Relaxed structures: CaCdPH

One point defect at a time was put into CaCdPH: H vacancy; P vacancy; Cd vacancy. The perfect cell has 32 atoms. Its lattice was held, and the atoms relaxed.

CaCdPH (P63mc), relaxed in r2SCAN+D3(BJ)-ATM:
{"group": "P6_3mc", "cell": {"a": 4.22, "c": 9.7}, "sites": [["Ca", "2b", "1/3", "2/3", 0.4997], ["Cd", "2a", 0, 0, 0.2536], ["H", "2a", 0, 0, 0.4442], ["P", "2b", "1/3", "2/3", 0.1715]]}

A neutral H vacancy in CaCdPH (P63mc), 32-atom cell, spin-polarized, relaxed in r2SCAN:
{"group": "P3m1", "cell": {"a": 8.476, "c": 9.781}, "sites": [["Ca", "1b", "1/3", "2/3", 0.499], ["Ca", "1c", "2/3", "1/3", 0.0026], ["Ca", "3d", 0.1709, 0.3417, 0.9995], ["Ca", "3d", 0.331, 0.1655, 0.4985], ["Cd", "1a", 0, 0, 0.2286], ["Cd", "1a", 0, 0, 0.7496], ["Cd", "3d", 0.0014, 0.5007, 0.2484], ["Cd", "3d", 0.5012, 0.0025, 0.7466], ["H", "1a", 0, 0, 0.5593], ["H", "3d", 0.0038, 0.5019, 0.0582], ["H", "3d", 0.5006, 0.0012, 0.5572], ["P", "1b", "1/3", "2/3", 0.8247], ["P", "1c", "2/3", "1/3", 0.3271], ["P", "3d", 0.1651, 0.3301, 0.3272], ["P", "3d", 0.3329, 0.1664, 0.8319]]}

A neutral H vacancy in CaCdPH (P63mc), 32-atom cell, spin-polarized, relaxed in PBEsol:
{"group": "P3m1", "cell": {"a": 8.397, "c": 9.597}, "sites": [["Ca", "1a", 0, 0, 0.0036], ["Ca", "1c", "2/3", "1/3", 0.4994], ["Ca", "3d", 0.1678, 0.3355, 0.5], ["Ca", "3d", 0.5039, 0.0077, 0.0003], ["Cd", "1b", "1/3", "2/3", 0.2287], ["Cd", "1b", "1/3", "2/3", 0.7497], ["Cd", "3d", 0.3312, 0.1656, 0.7462], ["Cd", "3d", 0.3345, 0.1672, 0.2483], ["H", "1b", "1/3", "2/3", 0.5568], ["H", "3d", 0.334, 0.167, 0.5543], ["H", "3d", 0.3356, 0.1678, 0.0558], ["P", "1a", 0, 0, 0.3298], ["P", "1c", "2/3", "1/3", 0.827], ["P", "3d", 0.0037, 0.5019, 0.3282], ["P", "3d", 0.1668, 0.3335, 0.8333]]}

A neutral H vacancy in CaCdPH (P63mc), 32-atom cell, spin-polarized, relaxed in r2SCAN+D3(BJ)-ATM:
{"group": "P3m1", "cell": {"a": 8.441, "c": 9.7}, "sites": [["Ca", "1b", "1/3", "2/3", 0.4995], ["Ca", "1c", "2/3", "1/3", 0.0033], ["Ca", "3d", 0.1708, 0.3416, 0.0002], ["Ca", "3d", 0.331, 0.1655, 0.4994], ["Cd", "1a", 0, 0, 0.228], ["Cd", "1a", 0, 0, 0.7494], ["Cd", "3d", 0.0012, 0.5006, 0.2483], ["Cd", "3d", 0.5012, 0.0024, 0.7464], ["H", "1a", 0, 0, 0.5582], ["H", "3d", 0.0033, 0.5016, 0.0572], ["H", "3d", 0.5004, 0.0009, 0.5561], ["P", "1b", "1/3", "2/3", 0.8252], ["P", "1c", "2/3", "1/3", 0.3279], ["P", "3d", 0.165, 0.33, 0.3275], ["P", "3d", 0.3329, 0.1664, 0.8323]]}

A neutral P vacancy in CaCdPH (P63mc), 32-atom cell, relaxed in r2SCAN:
{"group": "P3m1", "cell": {"a": 8.476, "c": 9.781}, "sites": [["Ca", "1a", 0, 0, 0.9873], ["Ca", "1c", "2/3", "1/3", 0.485], ["Ca", "3d", 0.1751, 0.3502, 0.5032], ["Ca", "3d", 0.5022, 0.0045, 0.0044], ["Cd", "1b", "1/3", "2/3", 0.2481], ["Cd", "1b", "1/3", "2/3", 0.7538], ["Cd", "3d", 0.2877, 0.1439, 0.2569], ["Cd", "3d", 0.3305, 0.1653, 0.7409], ["H", "1b", "1/3", "2/3", 0.0584], ["H", "1b", "1/3", "2/3", 0.5599], ["H", "3d", 0.295, 0.1475, 0.5499], ["H", "3d", 0.3211, 0.1605, 0.0635], ["P", "1c", "2/3", "1/3", 0.8162], ["P", "3d", 0.1671, 0.3342, 0.8275], ["P", "3d", 0.5019, 0.0039, 0.3236]]}

A neutral P vacancy in CaCdPH (P63mc), 32-atom cell, relaxed in PBEsol:
{"group": "P3m1", "cell": {"a": 8.397, "c": 9.597}, "sites": [["Ca", "1a", 0, 0, 0.9882], ["Ca", "1c", "2/3", "1/3", 0.488], ["Ca", "3d", 0.1751, 0.3502, 0.504], ["Ca", "3d", 0.5023, 0.0045, 0.0054], ["Cd", "1b", "1/3", "2/3", 0.2478], ["Cd", "1b", "1/3", "2/3", 0.7533], ["Cd", "3d", 0.2886, 0.1443, 0.2572], ["Cd", "3d", 0.3312, 0.1656, 0.7409], ["H", "1b", "1/3", "2/3", 0.0556], ["H", "1b", "1/3", "2/3", 0.5572], ["H", "3d", 0.3003, 0.1502, 0.547], ["H", "3d", 0.3197, 0.1599, 0.0615], ["P", "1c", "2/3", "1/3", 0.8199], ["P", "3d", 0.167, 0.3341, 0.8287], ["P", "3d", 0.502, 0.0039, 0.3246]]}

A neutral P vacancy in CaCdPH (P63mc), 32-atom cell, relaxed in r2SCAN+D3(BJ)-ATM:
{"group": "P3m1", "cell": {"a": 8.441, "c": 9.7}, "sites": [["Ca", "1a", 0, 0, 0.988], ["Ca", "1c", "2/3", "1/3", 0.486], ["Ca", "3d", 0.1751, 0.3502, 0.5038], ["Ca", "3d", 0.5025, 0.0049, 0.0052], ["Cd", "1b", "1/3", "2/3", 0.2478], ["Cd", "1b", "1/3", "2/3", 0.7539], ["Cd", "3d", 0.286, 0.143, 0.2573], ["Cd", "3d", 0.3304, 0.1652, 0.7406], ["H", "1b", "1/3", "2/3", 0.0572], ["H", "1b", "1/3", "2/3", 0.5591], ["H", "3d", 0.2943, 0.1472, 0.5485], ["H", "3d", 0.3211, 0.1605, 0.0629], ["P", "1c", "2/3", "1/3", 0.8162], ["P", "3d", 0.1671, 0.3342, 0.828], ["P", "3d", 0.502, 0.0041, 0.3238]]}

A neutral Cd vacancy in CaCdPH (P63mc), 32-atom cell, spin-polarized, relaxed in r2SCAN:
{"group": "P3m1", "cell": {"a": 8.476, "c": 9.781}, "sites": [["Ca", "1a", 0, 0, 0.9983], ["Ca", "1c", "2/3", "1/3", 0.5009], ["Ca", "3d", 0.0236, 0.5118, 0.0097], ["Ca", "3d", 0.1689, 0.3378, 0.4958], ["Cd", "1b", "1/3", "2/3", 0.7439], ["Cd", "3d", 0.3344, 0.1672, 0.2467], ["Cd", "3d", 0.3387, 0.1694, 0.7476], ["H", "1b", "1/3", "2/3", 0.0506], ["H", "1b", "1/3", "2/3", 0.5532], ["H", "3d", 0.3225, 0.1612, 0.0579], ["H", "3d", 0.3402, 0.1701, 0.5572], ["P", "1a", 0, 0, 0.3317], ["P", "1c", "2/3", "1/3", 0.8378], ["P", "3d", 0.0019, 0.5009, 0.3246], ["P", "3d", 0.1662, 0.3324, 0.8222]]}

A neutral Cd vacancy in CaCdPH (P63mc), 32-atom cell, spin-polarized, relaxed in PBEsol (doubtful):
{"group": "P3m1", "cell": {"a": 8.397, "c": 9.597}, "sites": [["Ca", "1a", 0, 0, 0.9996], ["Ca", "1c", "2/3", "1/3", 0.4985], ["Ca", "3d", 0.0225, 0.5112, 0.0098], ["Ca", "3d", 0.1688, 0.3375, 0.4965], ["Cd", "1b", "1/3", "2/3", 0.7442], ["Cd", "3d", 0.3379, 0.169, 0.2474], ["Cd", "3d", 0.3385, 0.1692, 0.7474], ["H", "1b", "1/3", "2/3", 0.0517], ["H", "1b", "1/3", "2/3", 0.5516], ["H", "3d", 0.3267, 0.1633, 0.0557], ["H", "3d", 0.3388, 0.1694, 0.5549], ["P", "1a", 0, 0, 0.3297], ["P", "1c", "2/3", "1/3", 0.8399], ["P", "3d", 0.0063, 0.5031, 0.3254], ["P", "3d", 0.1661, 0.3322, 0.8252]]}

A neutral Cd vacancy in CaCdPH (P63mc), 32-atom cell, spin-polarized, relaxed in r2SCAN+D3(BJ)-ATM:
{"group": "P3m1", "cell": {"a": 8.441, "c": 9.7}, "sites": [["Ca", "1b", "1/3", "2/3", 0.501], ["Ca", "1c", "2/3", "1/3", 0.9992], ["Ca", "3d", 0.155, 0.31, 0.0102], ["Ca", "3d", 0.329, 0.1645, 0.4964], ["Cd", "1a", 0, 0, 0.7435], ["Cd", "3d", 0.0017, 0.5008, 0.2467], ["Cd", "3d", 0.0055, 0.5027, 0.7474], ["H", "1a", 0, 0, 0.0516], ["H", "1a", 0, 0, 0.552], ["H", "3d", 0.0069, 0.5034, 0.556], ["H", "3d", 0.505, 0.0101, 0.0569], ["P", "1b", "1/3", "2/3", 0.8384], ["P", "1c", "2/3", "1/3", 0.3318], ["P", "3d", 0.1651, 0.3303, 0.3251], ["P", "3d", 0.3343, 0.1671, 0.8226]]}
